Relaxed structures: Hf3Ti2C2N3

Films of Hf3Ti2C2N3 with (010) faces were cut to different thicknesses. Each has the bulk's composition, and bare surfaces. Indices refer to the conventional cell of the ordered crystal (Imm2). The in-plane lattice was held at the bulk's, and all atoms relaxed.

The (010) surface of Hf3Ti2C2N3 (Imm2), 4.5 Å film, relaxed in r2SCAN:
20
Lattice="3.1591 0 0 0 15.7444 0 0 0 15.2267" pbc="T T F"
N 0 9.463 6.355
N 0 12.638 6.36
C 0 6.235 6.51
Hf 1.58 7.816 6.486
Hf 1.58 11.033 6.477
N 0 0.013 6.62
C 0 3.11 6.556
Hf 1.58 14.198 6.563
Ti 1.58 1.704 6.731
Ti 1.58 4.64 6.683
Ti 0 9.576 8.495
Ti 0 12.513 8.544
N 1.58 7.885 8.606
Hf 0 6.326 8.663
C 1.58 10.982 8.671
C 1.58 14.107 8.717
Hf 0 15.688 8.741
Hf 0 3.161 8.75
N 1.58 1.591 8.872
N 1.58 4.766 8.867

The (010) surface of Hf3Ti2C2N3 (Imm2), 4.5 Å film, relaxed in PBEsol:
20
Lattice="3.1388 0 0 0 15.6495 0 0 0 15.2267" pbc="T T F"
N 0 9.402 6.343
N 0 12.563 6.36
C 0 6.175 6.506
Hf 1.569 7.765 6.491
Hf 1.569 10.965 6.458
N 0 0.041 6.604
C 0 3.095 6.592
Hf 1.569 14.129 6.562
Ti 1.569 4.622 6.708
Ti 1.569 1.667 6.759
Ti 0 9.491 8.468
Ti 0 12.446 8.518
N 1.569 7.866 8.622
C 1.569 10.919 8.635
Hf 0 6.304 8.665
C 1.569 14 8.721
Hf 0 15.59 8.735
Hf 0 3.14 8.769
N 1.569 1.577 8.884
N 1.569 4.738 8.866

The (010) surface of Hf3Ti2C2N3 (Imm2), 6.7 Å film, relaxed in r2SCAN:
30
Lattice="3.1591 0 0 0 15.7444 0 0 0 17.4534" pbc="T T F"
C 0 6.244 6.447
N 0 12.612 6.42
C 0 3.102 6.458
N 0 9.479 6.464
N 0 15.731 6.477
Ti 1.58 1.666 6.645
Ti 1.58 4.689 6.619
Hf 1.58 7.831 6.585
Hf 1.58 11.026 6.601
Hf 1.58 14.198 6.571
Hf 0 0.018 8.727
N 1.58 1.598 8.727
Hf 0 3.159 8.727
N 1.58 4.715 8.727
Hf 0 6.241 8.727
N 1.58 7.884 8.727
Ti 0 9.543 8.727
C 1.58 11.011 8.727
Ti 0 12.564 8.727
C 1.58 14.151 8.727
Ti 1.58 1.666 10.809
Ti 1.58 4.689 10.835
Hf 1.58 7.831 10.868
Hf 1.58 11.026 10.853
Hf 1.58 14.198 10.882
C 0 3.102 10.995
C 0 6.244 11.006
N 0 9.479 10.989
N 0 12.612 11.034
N 0 15.731 10.977

The (010) surface of Hf3Ti2C2N3 (Imm2), 6.7 Å film, relaxed in PBEsol:
30
Lattice="3.1388 0 0 0 15.6495 0 0 0 17.4534" pbc="T T F"
N 0 12.539 6.437
N 0 0.013 6.477
C 0 3.09 6.474
C 0 6.192 6.457
N 0 9.417 6.474
Ti 1.569 4.655 6.635
Hf 1.569 7.791 6.6
Hf 1.569 10.962 6.61
Hf 1.569 14.117 6.581
Ti 1.569 1.635 6.664
Hf 0 0.016 8.727
N 1.569 1.586 8.727
Hf 0 3.139 8.727
N 1.569 4.685 8.727
Hf 0 6.209 8.727
N 1.569 7.848 8.727
Ti 0 9.471 8.727
C 1.569 10.947 8.727
Ti 0 12.494 8.727
C 1.569 14.055 8.727
Ti 1.569 1.635 10.79
Ti 1.569 4.655 10.819
Hf 1.569 10.962 10.844
Hf 1.569 7.791 10.854
Hf 1.569 14.117 10.872
N 0 0.013 10.977
C 0 3.09 10.979
C 0 6.192 10.996
N 0 9.417 10.979
N 0 12.539 11.016

The (010) surface of Hf3Ti2C2N3 (Imm2), 8.9 Å film, relaxed in r2SCAN:
40
Lattice="3.1591 0 0 0 15.7444 0 0 0 19.6801" pbc="T T F"
C 0 6.229 6.444
N 0 9.479 6.44
N 0 12.613 6.415
N 0 0.015 6.516
C 0 3.099 6.5
Hf 1.58 7.819 6.536
Ti 1.58 4.678 6.632
Hf 1.58 11.026 6.564
Hf 1.58 14.217 6.564
Ti 1.58 1.662 6.673
N 1.58 7.891 8.623
N 1.58 1.595 8.701
N 1.58 4.713 8.678
Hf 0 6.265 8.746
C 1.58 11.006 8.657
C 1.58 14.141 8.672
Hf 0 3.156 8.792
Ti 0 9.513 8.758
Ti 0 12.585 8.768
Hf 0 15.74 8.796
Ti 1.58 1.641 10.922
Ti 1.58 4.712 10.912
Hf 1.58 7.868 10.884
Hf 1.58 11.028 10.888
Hf 1.58 14.137 10.934
C 0 3.134 11.023
C 0 6.269 11.009
N 0 9.467 10.979
N 0 12.586 11.002
N 0 0.019 11.057
Ti 0 9.534 13.007
Ti 0 12.55 13.048
Hf 0 3.154 13.116
Hf 0 6.345 13.117
Hf 0 15.691 13.144
N 1.58 1.607 13.24
N 1.58 7.888 13.164
C 1.58 10.971 13.18
C 1.58 14.101 13.236
N 1.58 4.741 13.265

The (010) surface of Hf3Ti2C2N3 (Imm2), 8.9 Å film, relaxed in PBEsol:
40
Lattice="3.1388 0 0 0 15.6495 0 0 0 19.6801" pbc="T T F"
N 0 12.542 6.439
N 0 0.037 6.533
C 0 3.086 6.522
C 0 6.179 6.459
N 0 9.416 6.46
Hf 1.569 7.778 6.554
Hf 1.569 10.963 6.58
Hf 1.569 14.134 6.582
Ti 1.569 1.635 6.703
Ti 1.569 4.645 6.657
N 1.569 7.854 8.632
N 1.569 1.583 8.723
N 1.569 4.685 8.698
Hf 0 6.228 8.747
C 1.569 10.942 8.666
C 1.569 14.047 8.684
Hf 0 0 8.806
Hf 0 3.138 8.797
Ti 0 9.447 8.76
Ti 0 12.507 8.772
Ti 1.569 1.622 10.921
Ti 1.569 4.682 10.908
Hf 1.569 7.825 10.875
Hf 1.569 10.962 10.883
Hf 1.569 14.053 10.933
N 0 0.029 11.048
C 0 3.117 11.014
C 0 6.222 10.996
N 0 9.408 10.957
N 0 12.51 10.982
Ti 0 9.46 12.977
Ti 0 12.469 13.023
Hf 0 3.139 13.1
Hf 0 6.309 13.098
N 1.569 7.862 13.147
Hf 0 15.603 13.126
N 1.569 1.592 13.22
N 1.569 4.717 13.241
C 1.569 10.911 13.158
C 1.569 14.004 13.221
